HgZnPb2As4 (I-4)

HgZnPb2As4 was derived from MgZnSn2As4 (I-4) by replacing Sn by Pb, then replacing Mg by Hg.

Method
Our DFT code relaxed the cell in r2SCAN, with our DFT code's soft PAW datasets, plane waves to 500 eV, Gaussian smearing of 0.1 eV. A copy was also relaxed with PBEsol (our DFT code) and the machine-learned potential PET-OMat-S.

Computing times, on virtual CPUs of a shared AMD EPYC server
Method | k-points | One run
r2SCAN (our DFT code) | 9×9×9 | 3.8 min on 2 CPUs
r2SCAN (GPAW) | 9×9×9 | not given
PBEsol (our DFT code) | 9×9×9 | 4 min on 1 CPU
rSCAN (VASP) | 9×9×9 | not given
HISS (our DFT code) | 5×5×5 | 2.2 min on 4 CPUs
HSE06 (our DFT code) | 9×9×9 | 2.5 min on 16 CPUs
PET-OMat-S | n/a | under 1 s on 1 CPU
One run is the wall time to compute the 8-atom cell from scratch, at fixed geometry with those k-points, plus any analysis of its bands, orbitals and charges, which differs between methods.

The density of states is a broadened average over interpolated bands, and can be 20% or more from the value at the Fermi level itself.

Structure
The crystal is tetragonal, I-4 (No. 82), with a = 6.080 Å, c = 12.270 Å. Its sites are Hg 2a (0, 0, 0); Zn 2d (1/2, 0, 1/4); As 8g (0.274, 0.237, 0.3699); Pb 2b (0, 0, 1/2), 2c (0, 1/2, 1/4).

Properties
Method | Formation energy (eV/atom) | Volume per atom (Å³) | Bulk modulus (GPa) | Density of states at E_F (states/eV per atom)
r2SCAN | −0.027 | 28.35 | n/a | 0.07
PBEsol | 0.084 | 27.92 | n/a | 0.12
PET-OMat-S | 0.053 | 29.56 | 45 | n/a

It has no band gap in r2SCAN, and the states at the Fermi level are mainly As p. It has none in HSE06 either.

Stability
At 0 K, PET-OMat-S finds no imaginary vibration in a supercell of 64 atoms.